Crystal record: BaNi2HfO6 (R-3c)

The starting structure is that of BaB2HfO6 (R3c), with B replaced by Ni.

Method
VASP relaxed the atoms and the lattice in PBE+U, with PBE PAW potentials (O, Ni_pv, Ba_sv_GW, Hf_pv), a 520 eV cutoff, Gaussian smearing of 0.05 eV, U = 6.2 eV on Ni d and 5×5×5 k-points along the computed cell's own vectors. r2SCAN was run once at that geometry, with no U, from the same starting spins. The spins are collinear and spin–orbit coupling is left out, so no moment has an orbital part. An atom's moment is the part within a sphere round it, so the atoms' moments needn't add up to the cell's. In a test, such moments on V to Ni lay typically 0.2 to 0.4 μB from measured ordered moments. In a test, a search of spin orders like the one below ended with antiparallel spins for three in four known antiferromagnets, and with parallel ones for seven in eight ferromagnets.

Computing times, on virtual CPUs of a shared Intel Xeon server
Method | k-points | Work | Runs | Total CPU time
PBE+U (VASP) | 5×5×5 | 1 cell of 20 atoms, relaxed | 31 | 57 h
r2SCAN (VASP) | 5×5×5 | 1 cell of 20 atoms, fixed geometry | 1 | 90 min
A total includes any relaxation, mostly from another method's geometry, and further runs for band edges, spin states, other properties or references, whose cells and meshes can differ.

A machine-learned potential finds that the relaxed structure, once disturbed, distorts and gains about 27 meV per atom or more. The atoms moved far, or the cell changed much in shape, as it relaxed. So its bonds may not be those of the starting structure. In a metal, r2SCAN tends to overstate moments. The PBE+U formation energy is against the pure elements, each relaxed by the same method but with no U on Ni. It includes the fitted corrections of Wang et al. (2021) that the Materials Project uses: −0.687 eV for each O and −2.541 eV for each Ni. In a test on known compounds, such values lay typically 0.05 eV per atom from measured enthalpies, and over 0.18 in one case of ten. It doesn't show whether the crystal is stable against other compounds.

Structure
The crystal is trigonal (R-3c). Its 20-atom cell in POSCAR format:
BaNi2HfO6
1.0
-2.6167 4.5323 0
2.6167 4.5323 0
-2.6167 -1.5108 -12.6224
O Ni Ba Hf
12 4 2 2
Direct
0.3772 0.5603 0.8314
0.7289 0.8939 0.8314
0.0625 0.2086 0.8314
0.5625 0.5603 0.3314
0.2289 0.2086 0.3314
0.8772 0.8939 0.3314
0.44 0.7864 0.6612
0.1252 0.4347 0.6612
0.7736 0.1012 0.6612
0.2736 0.7864 0.1612
0.6252 0.1012 0.1612
0.94 0.4347 0.1612
0.4158 0.1684 0.7526
0.9158 0.1684 0.2526
0.0867 0.8267 0.74
0.5867 0.8267 0.24
0.5012 0.9975 0.4963
0.0012 0.9975 0.9963
0.2512 0.4975 0.2463
0.7512 0.4975 0.7463

Spin moments in μB, in the same order of atoms:
PBE+U: −0.13 −0.13 −0.13 −0.13 −0.13 −0.13 −0.13 −0.13 −0.13 −0.13 −0.13 −0.13 1.45 1.45 1.45 1.45 0.00 0.00 0.03 0.03
r2SCAN: −0.01 −0.01 −0.01 −0.01 −0.01 −0.01 −0.01 −0.01 −0.01 −0.01 −0.01 −0.01 1.01 1.01 1.01 1.01 0.00 0.00 0.02 0.02

Results
Property | Method and value
Net spin moment of the 20-atom cell | PBE+U gives 4.00 μB, r2SCAN gives 4.00 μB
Formation energy | PBE+U gives −2.299 eV/atom
Volume | PBE+U gives 14.97 Å³ per atom

In PBE+U the state given has parallel spins, and no gap or one of under 0.1 eV. Its spins started with sizes of 1 μB on Ni. The crystal was first relaxed from a start with parallel spins, and two other patterns of signs were then tried at that geometry. The first state is the one given. The nearest other had antiparallel spins that cancel, and lay 6 meV per atom of Ni above it. So small a difference leaves the true order open. The relaxation kept the symmetry of the atoms and their starting spins. Any distortions of under 0.02 Å were then averaged out. The crystal started in the space group R3c and ended in R-3c.